Monoclinic Rb3AgMnO4 from first principles

The starting structure is that of K3LiIrO4 (C2/c), with Ir replaced by Mn, Li replaced by Ag, and K replaced by Rb.

VASP relaxed the atoms and the lattice in PBE+U, with PBE PAW potentials (O, Mn_pv, Rb_sv, Ag), a 520 eV cutoff, Gaussian smearing of 0.05 eV, U = 3.9 eV on Mn d and 3×3×3 k-points along the computed cell's own vectors. r2SCAN was run once at that geometry, with no U, from the same starting spins. The spins are collinear and spin–orbit coupling is left out, so no moment has an orbital part. An atom's moment is the part within a sphere round it, so the atoms' moments needn't add up to the cell's. In a test, such moments on V to Ni lay typically 0.2 to 0.4 μB from measured ordered moments. In a test, a search of spin orders like the one below ended with antiparallel spins for three in four known antiferromagnets, and with parallel ones for seven in eight ferromagnets.

Computing times, on virtual CPUs of a shared server
Method | k-points | Work | Runs | Total CPU time
PBE+U (VASP) | 3×3×3 | 1 cell of 18 atoms, relaxed | 5 | 66 min
r2SCAN (VASP) | 3×3×3 | 1 cell of 18 atoms, fixed geometry | 1 | 33 min
A total includes any relaxation, mostly from another method's geometry, and further runs for band edges, spin states, other properties or references, whose cells and meshes can differ.

The atoms moved far, or the cell changed much in shape, as it relaxed. So its bonds may not be those of the starting structure. The PBE+U formation energy is against the pure elements, each relaxed by the same method but with no U on Mn. It includes the fitted corrections of Wang et al. (2021) that the Materials Project uses: −0.687 eV for each O and −1.668 eV for each Mn. In a test on known compounds, such values lay typically 0.05 eV per atom from measured enthalpies, and over 0.18 in one case of ten. It doesn't show whether the crystal is stable against other compounds.

Property | Method and value
Net spin moment of the 18-atom cell | PBE+U gives 0.00 μB, r2SCAN gives 0.00 μB
Formation energy | PBE+U gives −1.443 eV/atom
Volume | PBE+U gives 21.54 Å³ per atom

In PBE+U the state given has antiparallel spins that cancel, and a gap at the computed k-points. Its spins started with sizes of 5 μB on Mn. The crystal was first relaxed from a start with parallel spins, and one other pattern of signs was then tried at that geometry. That lay 2 meV per atom of Mn below the first state, so it was relaxed in its turn and is the one given. The first had parallel spins, with a net moment of 8.00 μB for this cell. So small a difference leaves the true order open. The relaxation kept the symmetry of the atoms and their starting spins. Any distortions of under 0.02 Å were then averaged out.

The crystal is monoclinic (C2/c). Its 18-atom cell in extended XYZ format, in Å:
18
Lattice="5.1096 -4.9893 0.1933 5.1096 4.9893 0.1933 -1.1532 0 7.5607" pbc="T T T"
O 7.117 1.864 5.883
O 5.216 2.842 4.204
O 7.694 -1.864 2.102
O 5.793 -2.842 0.424
O 3.85 -2.842 3.743
O 3.273 2.842 7.523
O 1.372 1.864 5.845
O 1.949 -1.864 2.065
Mn 2.555 2.495 0.097
Mn 1.978 -2.495 3.877
Rb 0.608 -0.919 6.885
Rb 4.245 0.905 5.864
Rb 1.185 0.919 3.105
Rb 7.881 -0.919 4.842
Rb 8.458 0.919 1.062
Rb 4.821 -0.905 2.084
Ag 4.821 2.944 2.084
Ag 4.245 -2.944 5.864

Spin moments in μB, in the same order of atoms:
PBE+U: 0.02 0.02 −0.02 −0.02 0.02 −0.02 −0.02 0.02 3.78 −3.78 0.00 0.00 0.00 0.00 0.00 0.00 0.00 0.00
r2SCAN: −0.02 −0.02 0.02 0.02 −0.02 0.02 0.02 −0.02 3.61 −3.61 0.00 0.00 0.00 0.00 0.00 0.00 0.00 0.00